Relaxed structures: Ba2Y2LiAg3

A uniaxial stress strained Ba2Y2LiAg3 along [001]. Positive strain is tensile. The atoms and the rest of the lattice relaxed, so that the only stress is the imposed one.

Ba2Y2LiAg3 (I4mm), relaxed in SOGGA11 (VASP):
{"group": "I4mm", "cell": {"a": 5.578, "c": 16.015}, "sites": [["Ag", "2a", 0, 0, 0.3348], ["Ag", "2a", 0, 0, 0.6575], ["Ag", "2a", 0, 0, 0.8509], ["Ba", "4b", 0, 0.5, 0.4977], ["Li", "2a", 0, 0, 0.1541], ["Y", "4b", 0, 0.5, 0.2536]]}

Ba2Y2LiAg3 (I4mm), relaxed in HISS (our DFT code):
{"group": "I4mm", "cell": {"a": 5.499, "c": 15.812}, "sites": [["Ag", "2a", 0, 0, 0.343], ["Ag", "2a", 0, 0, 0.6552], ["Ag", "2a", 0, 0, 0.8527], ["Ba", "4b", 0, 0.5, 0.4972], ["Li", "2a", 0, 0, 0.1459], ["Y", "4b", 0, 0.5, 0.2545]]}

Ba2Y2LiAg3 (I4mm), relaxed in LDA (SIESTA):
{"group": "I4mm", "cell": {"a": 5.236, "c": 15.217}, "sites": [["Ag", "2a", 0, 0, 0.3451], ["Ag", "2a", 0, 0, 0.6534], ["Ag", "2a", 0, 0, 0.8534], ["Ba", "4b", 0, 0.5, 0.4971], ["Li", "2a", 0, 0, 0.1453], ["Y", "4b", 0, 0.5, 0.2543]]}

Ba2Y2LiAg3 (I4mm), -0.5% uniaxial strain along [001], relaxed in r2SCAN (our DFT code):
{"group": "I4mm", "cell": {"a": 5.426, "c": 15.708}, "sites": [["Ag", "2a", 0, 0, 0.3425], ["Ag", "2a", 0, 0, 0.6555], ["Ag", "2a", 0, 0, 0.8522], ["Ba", "4b", 0, 0.5, 0.497], ["Li", "2a", 0, 0, 0.1469], ["Y", "4b", 0, 0.5, 0.2545]]}

Ba2Y2LiAg3 (I4mm), -0.5% uniaxial strain along [001], relaxed in PBEsol (our DFT code):
{"group": "I4mm", "cell": {"a": 5.337, "c": 15.437}, "sites": [["Ag", "2a", 0, 0, 0.344], ["Ag", "2a", 0, 0, 0.6546], ["Ag", "2a", 0, 0, 0.8531], ["Ba", "4b", 0, 0.5, 0.4969], ["Li", "2a", 0, 0, 0.1454], ["Y", "4b", 0, 0.5, 0.2546]]}

Ba2Y2LiAg3 (I4mm), -0.5% uniaxial strain along [001], relaxed in SOGGA11 (VASP):
{"group": "I4mm", "cell": {"a": 5.584, "c": 15.936}, "sites": [["Ag", "2a", 0, 0, 0.3348], ["Ag", "2a", 0, 0, 0.6574], ["Ag", "2a", 0, 0, 0.8511], ["Ba", "4b", 0, 0.5, 0.4978], ["Li", "2a", 0, 0, 0.154], ["Y", "4b", 0, 0.5, 0.2536]]}

Ba2Y2LiAg3 (I4mm), -0.5% uniaxial strain along [001], relaxed in HISS (our DFT code):
{"group": "I4mm", "cell": {"a": 5.504, "c": 15.736}, "sites": [["Ag", "2a", 0, 0, 0.343], ["Ag", "2a", 0, 0, 0.6551], ["Ag", "2a", 0, 0, 0.8528], ["Ba", "4b", 0, 0.5, 0.4973], ["Li", "2a", 0, 0, 0.1459], ["Y", "4b", 0, 0.5, 0.2543]]}

Ba2Y2LiAg3 (I4mm), -0.5% uniaxial strain along [001], relaxed in LDA (SIESTA):
{"group": "I4mm", "cell": {"a": 5.245, "c": 15.142}, "sites": [["Ag", "2a", 0, 0, 0.3449], ["Ag", "2a", 0, 0, 0.6534], ["Ag", "2a", 0, 0, 0.8536], ["Ba", "4b", 0, 0.5, 0.4972], ["Li", "2a", 0, 0, 0.1452], ["Y", "4b", 0, 0.5, 0.2542]]}

Ba2Y2LiAg3 (I4mm), -1% uniaxial strain along [001], relaxed in r2SCAN (our DFT code):
{"group": "I4mm", "cell": {"a": 5.434, "c": 15.629}, "sites": [["Ag", "2a", 0, 0, 0.3424], ["Ag", "2a", 0, 0, 0.6555], ["Ag", "2a", 0, 0, 0.8523], ["Ba", "4b", 0, 0.5, 0.4971], ["Li", "2a", 0, 0, 0.1469], ["Y", "4b", 0, 0.5, 0.2544]]}

Ba2Y2LiAg3 (I4mm), -1% uniaxial strain along [001], relaxed in PBEsol (our DFT code):
{"group": "I4mm", "cell": {"a": 5.345, "c": 15.36}, "sites": [["Ag", "2a", 0, 0, 0.3439], ["Ag", "2a", 0, 0, 0.6545], ["Ag", "2a", 0, 0, 0.8533], ["Ba", "4b", 0, 0.5, 0.497], ["Li", "2a", 0, 0, 0.1454], ["Y", "4b", 0, 0.5, 0.2545]]}

Ba2Y2LiAg3 (I4mm), -1% uniaxial strain along [001], relaxed in SOGGA11 (VASP):
{"group": "I4mm", "cell": {"a": 5.59, "c": 15.856}, "sites": [["Ag", "2a", 0, 0, 0.3348], ["Ag", "2a", 0, 0, 0.6573], ["Ag", "2a", 0, 0, 0.8511], ["Ba", "4b", 0, 0.5, 0.4979], ["Li", "2a", 0, 0, 0.1541], ["Y", "4b", 0, 0.5, 0.2535]]}

Ba2Y2LiAg3 (I4mm), -1% uniaxial strain along [001], relaxed in HISS (our DFT code):
{"group": "I4mm", "cell": {"a": 5.51, "c": 15.657}, "sites": [["Ag", "2a", 0, 0, 0.343], ["Ag", "2a", 0, 0, 0.655], ["Ag", "2a", 0, 0, 0.8529], ["Ba", "4b", 0, 0.5, 0.4974], ["Li", "2a", 0, 0, 0.1458], ["Y", "4b", 0, 0.5, 0.2542]]}

Ba2Y2LiAg3 (I4mm), -1% uniaxial strain along [001], relaxed in LDA (SIESTA):
{"group": "I4mm", "cell": {"a": 5.253, "c": 15.066}, "sites": [["Ag", "2a", 0, 0, 0.3448], ["Ag", "2a", 0, 0, 0.6534], ["Ag", "2a", 0, 0, 0.8536], ["Ba", "4b", 0, 0.5, 0.4974], ["Li", "2a", 0, 0, 0.1451], ["Y", "4b", 0, 0.5, 0.2542]]}

Ba2Y2LiAg3 (I4mm), -1.5% uniaxial strain along [001], relaxed in r2SCAN (our DFT code):
{"group": "I4mm", "cell": {"a": 5.442, "c": 15.55}, "sites": [["Ag", "2a", 0, 0, 0.3422], ["Ag", "2a", 0, 0, 0.6554], ["Ag", "2a", 0, 0, 0.8525], ["Ba", "4b", 0, 0.5, 0.4972], ["Li", "2a", 0, 0, 0.1469], ["Y", "4b", 0, 0.5, 0.2543]]}

Ba2Y2LiAg3 (I4mm), -1.5% uniaxial strain along [001], relaxed in PBEsol (our DFT code):
{"group": "I4mm", "cell": {"a": 5.353, "c": 15.282}, "sites": [["Ag", "2a", 0, 0, 0.3437], ["Ag", "2a", 0, 0, 0.6545], ["Ag", "2a", 0, 0, 0.8534], ["Ba", "4b", 0, 0.5, 0.4971], ["Li", "2a", 0, 0, 0.1453], ["Y", "4b", 0, 0.5, 0.2544]]}

Ba2Y2LiAg3 (I4mm), -1.5% uniaxial strain along [001], relaxed in SOGGA11 (VASP):
{"group": "I4mm", "cell": {"a": 5.596, "c": 15.776}, "sites": [["Ag", "2a", 0, 0, 0.3348], ["Ag", "2a", 0, 0, 0.6572], ["Ag", "2a", 0, 0, 0.8513], ["Ba", "4b", 0, 0.5, 0.498], ["Li", "2a", 0, 0, 0.1539], ["Y", "4b", 0, 0.5, 0.2534]]}

Ba2Y2LiAg3 (I4mm), -1.5% uniaxial strain along [001], relaxed in HISS (our DFT code):
{"group": "I4mm", "cell": {"a": 5.516, "c": 15.578}, "sites": [["Ag", "2a", 0, 0, 0.343], ["Ag", "2a", 0, 0, 0.6549], ["Ag", "2a", 0, 0, 0.853], ["Ba", "4b", 0, 0.5, 0.4976], ["Li", "2a", 0, 0, 0.1457], ["Y", "4b", 0, 0.5, 0.2541]]}

Ba2Y2LiAg3 (I4mm), -1.5% uniaxial strain along [001], relaxed in HSE06 (our DFT code):
{"group": "I4mm", "cell": {"a": 5.502, "c": 15.527}, "sites": [["Ag", "2a", 0, 0, 0.3422], ["Ag", "2a", 0, 0, 0.655], ["Ag", "2a", 0, 0, 0.8531], ["Ba", "4b", 0, 0.5, 0.4976], ["Li", "2a", 0, 0, 0.1464], ["Y", "4b", 0, 0.5, 0.2541]]}

Ba2Y2LiAg3 (I4mm), -1.5% uniaxial strain along [001], relaxed in LDA (SIESTA):
{"group": "I4mm", "cell": {"a": 5.262, "c": 14.99}, "sites": [["Ag", "2a", 0, 0, 0.3446], ["Ag", "2a", 0, 0, 0.6532], ["Ag", "2a", 0, 0, 0.8537], ["Ba", "4b", 0, 0.5, 0.4975], ["Li", "2a", 0, 0, 0.1452], ["Y", "4b", 0, 0.5, 0.2541]]}

Ba2Y2LiAg3 (I4mm), -1.5% uniaxial strain along [001], other dimensions held, relaxed in r2SCAN (our DFT code):
{"group": "I4mm", "cell": {"a": 5.418, "c": 15.55}, "sites": [["Ag", "2a", 0, 0, 0.3427], ["Ag", "2a", 0, 0, 0.6549], ["Ag", "2a", 0, 0, 0.8528], ["Ba", "4b", 0, 0.5, 0.4973], ["Li", "2a", 0, 0, 0.1466], ["Y", "4b", 0, 0.5, 0.2542]]}

Ba2Y2LiAg3 (I4mm), -1.5% uniaxial strain along [001], other dimensions held, relaxed in PBEsol (our DFT code):
{"group": "I4mm", "cell": {"a": 5.329, "c": 15.282}, "sites": [["Ag", "2a", 0, 0, 0.3443], ["Ag", "2a", 0, 0, 0.654], ["Ag", "2a", 0, 0, 0.8537], ["Ba", "4b", 0, 0.5, 0.4972], ["Li", "2a", 0, 0, 0.145], ["Y", "4b", 0, 0.5, 0.2543]]}

Ba2Y2LiAg3 (I4mm), -1.5% uniaxial strain along [001], other dimensions held, relaxed in SOGGA11 (VASP):
{"group": "I4mm", "cell": {"a": 5.578, "c": 15.776}, "sites": [["Ag", "2a", 0, 0, 0.3352], ["Ag", "2a", 0, 0, 0.6569], ["Ag", "2a", 0, 0, 0.8517], ["Ba", "4b", 0, 0.5, 0.498], ["Li", "2a", 0, 0, 0.1533], ["Y", "4b", 0, 0.5, 0.2534]]}

Ba2Y2LiAg3 (I4mm), -1.5% uniaxial strain along [001], other dimensions held, relaxed in HISS (our DFT code):
{"group": "I4mm", "cell": {"a": 5.498, "c": 15.578}, "sites": [["Ag", "2a", 0, 0, 0.3433], ["Ag", "2a", 0, 0, 0.6546], ["Ag", "2a", 0, 0, 0.8532], ["Ba", "4b", 0, 0.5, 0.4976], ["Li", "2a", 0, 0, 0.1455], ["Y", "4b", 0, 0.5, 0.2541]]}

Ba2Y2LiAg3 (I4mm), -1.5% uniaxial strain along [001], other dimensions held, relaxed in LDA (SIESTA):
{"group": "I4mm", "cell": {"a": 5.236, "c": 14.99}, "sites": [["Ag", "2a", 0, 0, 0.3452], ["Ag", "2a", 0, 0, 0.6529], ["Ag", "2a", 0, 0, 0.854], ["Ba", "4b", 0, 0.5, 0.4977], ["Li", "2a", 0, 0, 0.1448], ["Y", "4b", 0, 0.5, 0.2539]]}
